HfTaNbRu3 (P4mm)

This crystal was modelled from TiTaNbRu3 (P4mm; itself made from NbRu by substitution) by replacing Ti by Hf.

We optimised the atoms and lattice with plane-wave r2SCAN in our DFT code, keeping the symmetry. For comparison we relaxed it with PBEsol (our DFT code).

Computing times, on virtual CPUs of a shared AMD EPYC server
Method | k-points | One run
r2SCAN (our DFT code) | 13×13×4 | 60 s on 1 CPU
PBEsol (our DFT code) | 13×13×4 | 55 s on 1 CPU
OFR2 (VASP) | 13×13×4 | not given
r2SCAN+rVV10 (our DFT code) | 13×13×4 | 56 s on 1 CPU
HSE12 (our DFT code) | 11×11×3 | 2.7 min on 6 CPUs
HSE06 (our DFT code) | 11×11×3 | 1.7 min on 6 CPUs
PBEsol+DMFT (w2dynamics) | 14×14×4 | not given
One run is the wall time to compute the 6-atom cell from scratch, at fixed geometry with those k-points, plus any analysis of its bands, orbitals and charges, which differs between methods. DMFT's k-points and times are for primitive cells, which can have fewer atoms, and one run covers its bands and all the iterations of its loop.

The plasma energy is the unscreened one, from the bands' slopes on the Fermi surface, which was sampled on a fine grid of its own, and not on the k-mesh. It is not the plasmon's energy, which is shifted by transitions between bands. Among metals that have been measured, Drude fits to optical data mostly come within 10% of such values for simple and noble metals. They are up to about 40% lower for transition metals and their compounds, and lower still for strongly correlated ones. The mean over directions is a root mean square. Spin-orbit coupling can matter with Hf and Ta: in tests on metals with 5d elements, it lowered the plasma energy by 5% typically and 17% at most. The product ρλ of resistivity and mean free path follows from the Fermi surface alone, which was sampled on a fine grid of its own, and not on the k-mesh. It assumes one mean free path λ for all electrons, and gives neither ρ nor λ by itself. The smaller it is, the less resistivity a thin film's or wire's surfaces add. As a guide to real films it is rough: among metals that have been measured, fits to resistivity against thickness match it for some, and are larger for most, at times tenfold. The mean over directions is a harmonic one. Spin-orbit coupling can matter with Hf and Ta: in tests on W and Pt, it raised ρλ by 10 to 25%.

Property | Method and value
Formation energy (eV/atom) | r2SCAN gives −0.475, PBEsol gives −0.399
Volume per atom (Å³) | r2SCAN gives 16.13, PBEsol gives 15.84
Drude plasma energy (mean over directions), in eV | r2SCAN gives 4.27, PBEsol gives 4.50
Resistivity times mean free path, ρλ (mean over directions), in 10⁻¹⁶ Ω m² | r2SCAN gives 10.6, PBEsol gives 9.9

It has no band gap in r2SCAN, and the states at the Fermi level are mainly Ru d and Nb d. It has none in HSE12 or HSE06 either. Dynamical mean-field theory (PBEsol+DMFT in w2dynamics; U = 3 eV and J = 0.48 eV on Nb d; U = 4.7 eV and J = 0.62 eV on Ru d) describes the paramagnet at 600 K. Such results depend on U and J. The paramagnet is a Fermi liquid. It has a mass enhancement of 1.2 and no large unscreened d moment.

At 0 K, PBEsol finds an imaginary vibration in a supercell of 192 atoms, which may only come from too few k-points.

The crystal is tetragonal (P4mm). Its primitive cell in fractional coordinates:
a, b, c = 3.129, 3.129, 9.883 Å; α, β, γ = 90°, 90°, 90°
Hf 0 0 0.3336
Nb 0 0 0.6662
Ru 0.5 0.5 0.1594
Ru 0.5 0.5 0.4972
Ru 0.5 0.5 0.8452
Ta 0 0 0.9983